Relaxed structures: Fe5PtNi4

Films of Fe5PtNi4 with (110) faces were cut to different thicknesses. Each has the bulk's composition, and bare surfaces. Indices refer to the conventional cell of the ordered crystal (Pmmm). On the tetragonal axes of the simpler crystal in which Ni and Pt aren't told apart, (110) is of the type {101}. The in-plane lattice was held at the bulk's, and all atoms relaxed.

The (110) surface of Fe5PtNi4 (Pmmm), 4.2 Å film, spin-polarized, relaxed in PBE:
20
Lattice="12.8204 0 0 0 4.4317 0 0 0 15.0981" pbc="T T F"
Pt 6.41 0.775 6.383
Ni 1.261 0.715 6.543
Ni 3.771 0.726 6.528
Ni 9.049 0.726 6.528
Ni 11.56 0.715 6.543
Fe 0 2.928 6.607
Fe 2.524 2.941 6.612
Fe 10.297 2.941 6.612
Fe 5.045 2.958 6.595
Fe 7.776 2.958 6.595
Fe 0 1.428 8.491
Fe 2.524 1.415 8.486
Fe 5.045 1.398 8.503
Fe 7.776 1.398 8.503
Fe 10.297 1.415 8.486
Ni 1.261 3.641 8.555
Ni 3.771 3.63 8.57
Ni 9.049 3.63 8.57
Ni 11.56 3.641 8.555
Pt 6.41 3.582 8.715

The (110) surface of Fe5PtNi4 (Pmmm), 6.3 Å film, spin-polarized, relaxed in PBE:
30
Lattice="12.8204 0 0 0 4.4317 0 0 0 17.1961" pbc="T T F"
Pt 6.41 0.785 6.408
Fe 5.007 2.949 6.499
Fe 7.813 2.949 6.499
Ni 1.261 0.704 6.588
Ni 3.766 0.723 6.566
Ni 9.055 0.723 6.566
Ni 11.559 0.704 6.588
Fe 0 2.92 6.59
Fe 2.513 2.927 6.584
Fe 10.307 2.927 6.584
Fe 0 1.427 8.598
Fe 2.515 1.427 8.598
Fe 5.017 1.427 8.598
Fe 7.803 1.427 8.598
Fe 10.305 1.427 8.598
Ni 1.257 3.643 8.598
Ni 3.766 3.643 8.598
Pt 6.41 3.643 8.598
Ni 9.055 3.643 8.598
Ni 11.563 3.643 8.598
Ni 1.261 2.15 10.608
Ni 3.766 2.131 10.63
Ni 9.055 2.131 10.63
Ni 11.559 2.15 10.608
Fe 0 4.366 10.607
Fe 2.513 4.359 10.612
Fe 10.307 4.359 10.612
Fe 5.007 4.337 10.697
Fe 7.813 4.337 10.697
Pt 6.41 2.069 10.788

The (110) surface of Fe5PtNi4 (Pmmm), 8.4 Å film, spin-polarized, relaxed in PBE:
40
Lattice="12.8204 0 0 0 4.4317 0 0 0 19.2942" pbc="T T F"
Pt 6.41 0.813 6.385
Fe 4.994 2.979 6.452
Fe 7.826 2.979 6.452
Ni 1.26 0.72 6.614
Ni 3.759 0.742 6.568
Ni 9.062 0.742 6.568
Ni 11.56 0.72 6.614
Fe 0 2.94 6.593
Fe 2.509 2.946 6.581
Fe 10.311 2.946 6.581
Pt 6.41 3.616 8.535
Fe 0 1.393 8.627
Fe 2.519 1.392 8.624
Fe 5.01 1.396 8.587
Fe 7.811 1.396 8.587
Fe 10.302 1.392 8.624
Ni 1.26 3.608 8.613
Ni 3.768 3.609 8.594
Ni 9.053 3.609 8.594
Ni 11.56 3.608 8.613
Ni 1.26 2.176 10.681
Ni 3.768 2.175 10.701
Ni 9.053 2.175 10.701
Ni 11.56 2.176 10.681
Fe 0 4.39 10.667
Fe 2.519 4.391 10.67
Fe 5.01 4.388 10.707
Fe 7.811 4.388 10.707
Fe 10.302 4.391 10.67
Pt 6.41 2.167 10.759
Ni 1.26 0.632 12.68
Ni 3.759 0.61 12.727
Ni 9.062 0.61 12.727
Ni 11.56 0.632 12.68
Fe 0 2.843 12.701
Fe 2.509 2.838 12.713
Fe 10.311 2.838 12.713
Fe 4.994 2.805 12.842
Fe 7.826 2.805 12.842
Pt 6.41 0.539 12.909
